Relaxed structures: Ti

In pure Ti, every Ti atom was replaced by Nb, Ag, In or Ta. Each began in the structure of Ti, and the atoms and the lattice relaxed within its symmetry.

Ti (Im-3m), unstable to distortion according to a learned potential, relaxed in MS2 (GPAW):
{"group": "Im-3m", "cell": {"a": 3.249}, "sites": [["Ti", "2a", 0, 0, 0]]}

Ti (Im-3m), unstable to distortion according to a learned potential, relaxed in PBEsol (CP2K):
{"group": "Im-3m", "cell": {"a": 3.219}, "sites": [["Ti", "2a", 0, 0, 0]]}

In (Im-3m), relaxed in PBEsol (CP2K):
{"group": "Im-3m", "cell": {"a": 3.742}, "sites": [["In", "2a", 0, 0, 0]]}
